Orthorhombic ZrInSb2 from first principles

This crystal was derived from ZrAlSb2 (Amm2) by replacing Al by In.

Method
We optimised the atoms and lattice with plane-wave r2SCAN in our DFT code, keeping the symmetry. For comparison we relaxed it with PBEsol (our DFT code).

Computing times, on virtual CPUs of a shared Intel Xeon server
Method | k-points | One run
r2SCAN (our DFT code) | 8×9×9 | 2.5 min on 1 CPU
PBEsol (our DFT code) | 8×9×9 | 1.7 min on 1 CPU
MS-PBEl (VASP) | 8×9×9 | not given
SCAN (VASP) | 8×9×9 | not given
HSE06 (our DFT code) | 7×7×7 | 2 min on 4 CPUs
One run is the wall time to compute the 4-atom cell from scratch, at fixed geometry with those k-points, plus any analysis of its bands, orbitals and charges, which differs between methods.

The plasma energy is the unscreened one, from the bands' slopes on the Fermi surface, which was sampled on a fine grid of its own, and not on the k-mesh. It is not the plasmon's energy, which is shifted by transitions between bands. Among metals that have been measured, Drude fits to optical data mostly come within 10% of such values for simple and noble metals. They are up to about 40% lower for transition metals and their compounds, and lower still for strongly correlated ones. The mean over directions is a root mean square. The resistivity is only the part that phonons cause in a perfect, ordered crystal, by the Boltzmann equation with harmonic phonons and no thermal expansion. In tests, half of 74 compounds measured 1.1 to 2 times r2SCAN's value, or 1.2 to 2.1 times PBEsol's, in part from their defects. A quarter measured more, carbides often several times as much, and a few about a third less than was computed. The mean over directions is the inverse of the mean conductivity, and is near a polycrystal's value.

Properties
Method | Formation energy (eV/atom) | Volume per atom (Å³) | Resistivity from phonons at 300 K (mean over directions), in μΩ cm | Drude plasma energy (mean over directions), in eV
r2SCAN | −0.427 | 25.13 | 20.4 | 4.50
PBEsol | −0.388 | 24.18 | 20.1 | 4.51

It has no band gap in r2SCAN, and the states at the Fermi level are mainly Sb p and Zr d. It has none in HSE06 either.

Stability
At 0 K, r2SCAN finds no imaginary vibration in a supercell of 192 atoms.

Structure
{"space_group": "Amm2 (No. 38)", "abc_angstrom": [4.322, 4.03, 11.546], "angles": [90, 90, 90], "sites": [["In", "2b", 0.5, 0, 0.1842], ["Zr", "2a", 0, 0, 0.9961], ["Sb", "2a", 0, 0, 0.7051], ["Sb", "2b", 0.5, 0, 0.4292]]}